Cubic Er2HfMn20C6 from first principles

The starting structure is that of Hf3Ni20B6 (Fm-3m), with the Hf on one of its sites replaced by Er, Ni replaced by Mn, and B replaced by C.

VASP relaxed the atoms and the lattice in PBE, with PBE PAW potentials (C, Mn_pv, Er_3, Hf_pv), a 520 eV cutoff, Gaussian smearing of 0.1 eV and 4×4×4 k-points along the computed cell's own vectors. The spins are collinear and spin–orbit coupling is left out, so no moment has an orbital part. An atom's moment is the part within a sphere round it, so the atoms' moments needn't add up to the cell's. In a test, such moments on V to Ni lay typically 0.2 to 0.4 μB from measured ordered moments.

Computing times, on virtual CPUs of a shared Intel Xeon server
Method | k-points | Work | Runs | Total CPU time
PBE (VASP) | 4×4×4 | 1 cell of 29 atoms, relaxed | 3 | 2.1 h
A total includes any relaxation, mostly from another method's geometry, and further runs for band edges, spin states, other properties or references, whose cells and meshes can differ.

The 4f electrons of Er are frozen in the core, as in Er³⁺, so no computed moment includes theirs. By Hund's rules the free ion has 9 μB, from spin and orbit together, and a crystal's field can lower that. The PBE formation energy is against the pure elements, each relaxed by the same method, and has no fitted corrections. In a test on known compounds, such values lay typically 0.05 eV per atom from measured enthalpies, and over 0.18 in one case of ten.

The crystal is cubic (Fm-3m). Its 29-atom cell in extended XYZ format, in Å:
29
Lattice="0 5.3462 5.3462 5.3462 0 5.3462 5.3462 5.3462 0" pbc="T T T"
C 5.346 5.346 7.865
C 5.346 2.827 5.346
C 2.827 5.346 5.346
C 5.346 5.346 2.827
C 5.346 7.865 5.346
C 7.865 5.346 5.346
Mn 4.171 4.171 6.521
Mn 4.171 6.521 4.171
Mn 6.521 4.171 4.171
Mn 6.521 6.521 6.521
Mn 6.521 6.521 4.171
Mn 6.521 4.171 6.521
Mn 4.171 6.521 6.521
Mn 4.171 4.171 4.171
Mn 1.863 1.863 0
Mn 1.863 5.346 3.483
Mn 5.346 1.863 3.483
Mn 1.863 3.483 5.346
Mn 1.863 0 1.863
Mn 5.346 3.483 1.863
Mn 3.483 1.863 5.346
Mn 3.483 5.346 1.863
Mn 0 1.863 1.863
Mn 3.483 3.483 0
Mn 3.483 0 3.483
Mn 0 3.483 3.483
Er 8.019 8.019 8.019
Er 2.673 2.673 2.673
Hf 0 0 0

Spin moments in μB, without the 4f electrons of Er, in the same order of atoms:
PBE: −0.06 −0.06 −0.06 −0.06 −0.06 −0.06 1.07 1.07 1.07 1.07 1.07 1.07 1.07 1.07 0.57 0.57 0.57 0.57 0.57 0.57 0.57 0.57 0.57 0.57 0.57 0.57 −0.03 −0.03 −0.13

Net spin moment of the 29-atom cell, without the 4f electrons of Er: PBE gives 14.85 μB
Formation energy: PBE gives 0.041 eV/atom
Volume: PBE gives 10.54 Å³ per atom

In PBE the state given has parallel spins, and no gap or one of under 0.1 eV. Its spins started with sizes of 4 μB on Mn. The crystal was relaxed from a start with parallel spins. No other order was tried, so the true one is left open. The relaxation kept the symmetry of the atoms and their starting spins. Any distortions of under 0.02 Å were then averaged out.

As the formation energy is positive, the crystal is unstable against its elements in this method.